Tetragonal AgFeRh4Al2 from first principles

AgFeRh4Al2 was derived from MgFeRh4Al2 (P4/mmm) by replacing Mg by Ag.

How was it computed?
Our DFT code relaxed the cell in r2SCAN, with our DFT code's soft PAW datasets, plane waves to 500 eV, Gaussian smearing of 0.1 eV. That geometry also served for optB88-vdW (VASP). A copy was also relaxed with PBEsol (our DFT code) and the machine-learned potential MACE-MPA-0.

Computing times, on virtual CPUs of a shared AMD EPYC server
Method | k-points | One run
r2SCAN (our DFT code) | 8×8×6 | 92 s on 1 CPU
PBEsol (our DFT code) | 8×8×6 | 76 s on 1 CPU
optB88-vdW (VASP) | 8×8×6 | not given
r2SCAN+SOC (VASP) | 8×8×6 | not given
r2SCAN+rVV10 (our DFT code) | 8×8×6 | 56 s on 1 CPU
MACE-MPA-0 | n/a | under 1 s on 1 CPU
PBEsol+DMFT (w2dynamics) | 10×10×6 | not given
One run is the wall time to compute the 8-atom cell from scratch, at fixed geometry with those k-points, plus any analysis of its bands, orbitals and charges, which differs between methods. DMFT's k-points and times are for primitive cells, which can have fewer atoms, and one run covers its bands and all the iterations of its loop.

The density of states is a broadened average over interpolated bands, and can be 20% or more from the value at the Fermi level itself. Bulk AgFeRh4Al2 was computed with parallel spins. At its relaxed geometry under PBEsol, the lower of two antiparallel starts ends about 35 meV per magnetic atom higher, and no other order was tried.

Where are the atoms?
The crystal is tetragonal (P4/mmm). Its primitive cell in extended XYZ format, in Å:
8
Lattice="4.2391 0 0 0 4.2391 0 0 0 6.1765" pbc="T T T"
Ag 0 0 0
Al 0 0 3.088
Al 2.12 2.12 0
Fe 2.12 2.12 3.088
Rh 0 2.12 1.635
Rh 0 2.12 4.541
Rh 2.12 0 1.635
Rh 2.12 0 4.541

What is known of its stability?
At 0 K, PBEsol finds no imaginary vibration at the zone centre.

What does the calculation predict?
Property | r2SCAN | PBEsol | MACE-MPA-0 | optB88-vdW
Formation energy (eV/atom) | −0.552 | −0.457 | −0.477 | n/a
Spin moment per atom (μB) | 0.60 | 0.55 | n/a | 0.55
Volume per atom (Å³) | 13.87 | 13.67 | 14.28 | n/a
Bulk modulus (GPa) | 202 | 208 | 185 | n/a
Density of states at E_F (states/eV per atom) | 0.41 | 0.50 | n/a | 0.50
Shear modulus (GPa) | 84 | 78 | 70 | n/a
Debye temperature from elasticity (K) | 414 | 399 | 380 | n/a
Highest phonon at Γ (cm⁻¹) | n/a | 328 | 288 | n/a

It has no band gap in r2SCAN, and the states at the Fermi level are mainly Rh d. Dynamical mean-field theory (PBEsol+DMFT in w2dynamics; U = 6.6 eV and J = 0.82 eV on Fe d; U = 4.5 eV and J = 0.67 eV on Rh d) describes the paramagnet at 600 K. Such results depend on U and J. The paramagnet is a bad metal, in which d electrons of Fe scatter too strongly to form quasiparticles, so it has no mass enhancement. It has unscreened d moments of up to 3.0 μB.